Relaxed structures: CoCu5

In CoCu5, every Cu atom was replaced by Ni, Ag or Au. Each began in the structure of CoCu5, and the atoms and the lattice relaxed within its symmetry.

CoCu5 (Cmmm), spin-polarized, relaxed in vdW-DF2 (VASP):
{"group": "Cmmm", "cell": {"a": 3.759, "b": 11.114, "c": 3.721}, "sites": [["Co", "2a", 0, 0, 0], ["Cu", "2c", 0, 0.5, 0.5], ["Cu", "4i", 0, 0.3349, 0], ["Cu", "4j", 0, 0.1652, 0.5]]}

CoCu5 (Cmmm), spin-polarized, relaxed in r2SCAN+rVV10 (our DFT code):
{"group": "Cmmm", "cell": {"a": 3.602, "b": 10.578, "c": 3.576}, "sites": [["Co", "2a", 0, 0, 0], ["Cu", "2c", 0, 0.5, 0.5], ["Cu", "4i", 0, 0.3334, 0], ["Cu", "4j", 0, 0.1667, 0.5]]}

CoCu5 (Cmmm), spin-polarized, relaxed in HSE06 (our DFT code):
{"group": "Cmmm", "cell": {"a": 3.678, "b": 10.769, "c": 3.671}, "sites": [["Co", "2a", 0, 0, 0], ["Cu", "2c", 0, 0.5, 0.5], ["Cu", "4i", 0, 0.3329, 0], ["Cu", "4j", 0, 0.1671, 0.5]]}

CoNi5 (Cmmm), spin-polarized, relaxed in vdW-DF2 (VASP):
{"group": "Cmmm", "cell": {"a": 3.604, "b": 10.837, "c": 3.603}, "sites": [["Co", "2a", 0, 0, 0], ["Ni", "2c", 0, 0.5, 0.5], ["Ni", "4i", 0, 0.3357, 0], ["Ni", "4j", 0, 0.1665, 0.5]]}

CoAg5 (Cmmm), spin-polarized, not the ground state, relaxed in vdW-DF2 (VASP):
{"group": "Cmmm", "cell": {"a": 4.154, "b": 12.805, "c": 4.271}, "sites": [["Ag", "2c", 0, 0.5, 0.5], ["Ag", "4i", 0, 0.3396, 0], ["Ag", "4j", 0, 0.1637, 0.5], ["Co", "2a", 0, 0, 0]]}

CoAg5 (Cmmm), spin-polarized, not the ground state, relaxed in r2SCAN+rVV10 (our DFT code):
{"group": "Cmmm", "cell": {"a": 3.91, "b": 12.211, "c": 4.072}, "sites": [["Ag", "2c", 0, 0.5, 0.5], ["Ag", "4i", 0, 0.3381, 0], ["Ag", "4j", 0, 0.1651, 0.5], ["Co", "2a", 0, 0, 0]]}

CoAu5 (Cmmm), spin-polarized, not the ground state, relaxed in vdW-DF2 (VASP):
{"group": "Cmmm", "cell": {"a": 4.089, "b": 13.002, "c": 4.367}, "sites": [["Au", "2c", 0, 0.5, 0.5], ["Au", "4i", 0, 0.3431, 0], ["Au", "4j", 0, 0.1639, 0.5], ["Co", "2a", 0, 0, 0]]}

CoAu5 (Cmmm), spin-polarized, not the ground state, relaxed in HSE06 (our DFT code):
{"group": "Cmmm", "cell": {"a": 3.897, "b": 12.469, "c": 4.171}, "sites": [["Au", "2c", 0, 0.5, 0.5], ["Au", "4i", 0, 0.3397, 0], ["Au", "4j", 0, 0.1656, 0.5], ["Co", "2a", 0, 0, 0]]}

CoNi5 (Cmmm), held on the lattice of CoCu5, spin-polarized, relaxed in r2SCAN (our DFT code):
{"group": "Cmmm", "cell": {"a": 3.618, "b": 10.624, "c": 3.591}, "sites": [["Co", "2a", 0, 0, 0], ["Ni", "2c", 0, 0.5, 0.5], ["Ni", "4i", 0, 0.3358, 0], ["Ni", "4j", 0, 0.165, 0.5]]}

CoNi5 (Cmmm), held on the lattice of CoCu5, spin-polarized, relaxed in PBEsol (our DFT code):
{"group": "Cmmm", "cell": {"a": 3.579, "b": 10.567, "c": 3.544}, "sites": [["Co", "2a", 0, 0, 0], ["Ni", "2c", 0, 0.5, 0.5], ["Ni", "4i", 0, 0.3357, 0], ["Ni", "4j", 0, 0.1662, 0.5]]}

CoNi5 (Cmmm), held on the lattice of CoCu5, spin-polarized, relaxed in vdW-DF2 (VASP):
{"group": "Cmmm", "cell": {"a": 3.76, "b": 11.114, "c": 3.721}, "sites": [["Co", "2a", 0, 0, 0], ["Ni", "2c", 0, 0.5, 0.5], ["Ni", "4i", 0, 0.3366, 0], ["Ni", "4j", 0, 0.166, 0.5]]}

CoNi5 (Cmmm), held on the lattice of CoCu5, spin-polarized, relaxed in r2SCAN+rVV10 (our DFT code):
{"group": "Cmmm", "cell": {"a": 3.603, "b": 10.576, "c": 3.576}, "sites": [["Co", "2a", 0, 0, 0], ["Ni", "2c", 0, 0.5, 0.5], ["Ni", "4i", 0, 0.3358, 0], ["Ni", "4j", 0, 0.1651, 0.5]]}
